Relaxed structures: TiIrAl5

One point defect at a time was put into TiIrAl5: Al vacancy (12-fold site); Ti-on-Al antisite (11-fold site). The perfect cell has 28 atoms. Its lattice was held, and the atoms relaxed.

TiIrAl5 (P4/mmm), relaxed in PBEsol:
{"group": "P4/mmm", "cell": {"a": 4.135, "c": 6.571}, "sites": [["Al", "1c", 0.5, 0.5, 0], ["Al", "4i", 0, 0.5, 0.2892], ["Ir", "1b", 0, 0, 0.5], ["Ti", "1a", 0, 0, 0]]}

A neutral Al vacancy (12-fold site) in TiIrAl5 (P4/mmm), 28-atom cell, relaxed in r2SCAN:
{"group": "I4/mmm", "cell": {"a": 8.282, "c": 13.172}, "sites": [["Al", "2a", 0, 0, 0], ["Al", "4c", 0, 0.5, 0], ["Al", "16n", 0, 0.2443, 0.3595], ["Al", "16n", 0, 0.2524, 0.1475], ["Ir", "8f", 0.25, 0.25, 0.25], ["Ti", "8h", 0.2405, 0.2405, 0]]}

A neutral Al vacancy (12-fold site) in TiIrAl5 (P4/mmm), 28-atom cell, relaxed in PBEsol:
{"group": "I4/mmm", "cell": {"a": 8.269, "c": 13.142}, "sites": [["Al", "2a", 0, 0, 0], ["Al", "4c", 0, 0.5, 0], ["Al", "16n", 0, 0.2427, 0.3607], ["Al", "16n", 0, 0.253, 0.1475], ["Ir", "8f", 0.25, 0.25, 0.25], ["Ti", "8h", 0.2391, 0.2391, 0]]}

A neutral Ti-on-Al antisite (11-fold site) in TiIrAl5 (P4/mmm), 28-atom cell, relaxed in r2SCAN:
28
Lattice="0 8.2823 0 -8.2823 0 0 4.1412 4.1412 6.5858" pbc="T T T"
Al -6.222 2.071 0.025
Al -2.06 2.071 0.025
Al -6.2 6.212 0.016
Al -2.082 6.212 0.016
Ti 0 2.071 1.772
Al -4.141 2.071 1.9
Al -6.219 4.082 1.899
Al -2.064 4.082 1.899
Al -4.141 6.212 1.944
Al -6.219 8.342 1.899
Al -2.064 8.342 1.899
Al 0 6.212 1.955
Ir -4.141 4.149 3.305
Ir 0 4.133 3.3
Ir -4.141 8.275 3.305
Ir 0 8.29 3.3
Al -2.062 4.146 4.669
Al 2.062 4.146 4.669
Al 0 6.212 4.719
Al -2.062 8.277 4.669
Al 2.062 8.277 4.669
Al -4.141 10.353 4.662
Al 0 10.353 4.657
Al -4.141 6.212 4.754
Ti -4.141 8.417 6.563
Ti 0 8.366 6.575
Ti -4.141 12.288 6.563
Ti 0 12.34 6.575

A neutral Ti-on-Al antisite (11-fold site) in TiIrAl5 (P4/mmm), 28-atom cell, relaxed in PBEsol:
28
Lattice="0 8.2693 0 -8.2693 0 0 4.1346 4.1346 6.571" pbc="T T T"
Al -6.218 2.067 0.025
Al -2.051 2.067 0.025
Al -6.193 6.202 0.016
Al -2.076 6.202 0.016
Ti 0 2.067 1.773
Al -4.135 2.067 1.89
Al -6.21 4.07 1.891
Al -2.059 4.07 1.891
Al -4.135 6.202 1.933
Al 0 6.202 1.945
Al -6.21 8.334 1.891
Al -2.059 8.334 1.891
Ir -4.135 4.143 3.295
Ir 0 4.125 3.292
Ir -4.135 8.261 3.295
Ir 0 8.279 3.292
Al 0 10.337 4.646
Al -2.06 4.143 4.664
Al 2.06 4.143 4.664
Al -4.135 6.202 4.744
Al 0 6.202 4.714
Al -2.06 8.261 4.664
Al 2.06 8.261 4.664
Al -4.135 10.337 4.654
Ti -4.135 8.402 6.55
Ti 0 8.357 6.56
Ti -4.135 12.271 6.55
Ti 0 12.316 6.56
